Orthorhombic Cs2PdBiSb from first principles

This crystal was modelled from Cs2PdSb2 (Cmcm) by making a 1 + 1 superlattice of Sb and Bi (001) planes.

Structure relaxed by HSE06 in the program VASP. Also run on that structure: MS2 (VASP). Relaxed separately: r2SCAN (VASP) and the machine-learned potential SevenNet-0+D3(BJ).

Computing times, on virtual CPUs of a shared Intel Xeon server
Method | k-points | One run
HSE06 (VASP) | 2×2×2 | 4.4 min on 16 CPUs
r2SCAN (VASP) | 4×4×4 | 3 min on 6 CPUs
MS2 (VASP) | 4×4×4 | 6.5 min on 2 CPUs
PBE0 (VASP) | 2×2×2 | 5 min on 8 CPUs
SevenNet-0+D3(BJ) | n/a | under 1 s on 1 CPU
One run is the wall time to compute the 10-atom cell from scratch, at fixed geometry with those k-points, plus any analysis of its bands, orbitals and charges, which differs between methods. Semilocal runs correct the energies, forces and stresses of HSE06 (VASP) for a coarse k-mesh, and a single run's time leaves them out.

Spin-orbit coupling is left out of the properties listed below, though the crystal holds Bi and Sb. The HSE06 k-mesh is coarse, which can put its gap about 0.1 eV off.

Orthorhombic, Amm2 (No. 38), with a = 6.938 Å, b = 7.802 Å, c = 15.263 Å
Pd 4c (0.246, 0, 0.9994)
Bi 4e (1/2, 0.188, 0.1001)
Sb 4d (0, 0.322, 0.4011)
Cs 2b (1/2, 0, 0.8043), 2a (0, 0, 0.2010), 2b (1/2, 0, 0.3955), 2a (0, 0, 0.5980)

Property | Method and value
Band gap (eV) | HSE06 gives 1.18, r2SCAN gives 0.92, MS2 gives 0.78
Formation energy (eV/atom) | HSE06 gives −0.573, r2SCAN gives −0.569, SevenNet-0+D3(BJ) gives −0.421
Volume per atom (Å³) | HSE06 gives 41.31, r2SCAN gives 40.99, SevenNet-0+D3(BJ) gives 37.32
Harmonic-mean electron mass (m_e) | r2SCAN gives 0.323

In HSE06 the gap is indirect. PBE0 typically makes a semiconductor's gap 0.5 eV too wide. The hybrid PBE0 in the program VASP disagrees on the band gap, giving 1.82 eV.

At 0 K, SevenNet-0+D3(BJ) finds a vibration that is very soft or unstable.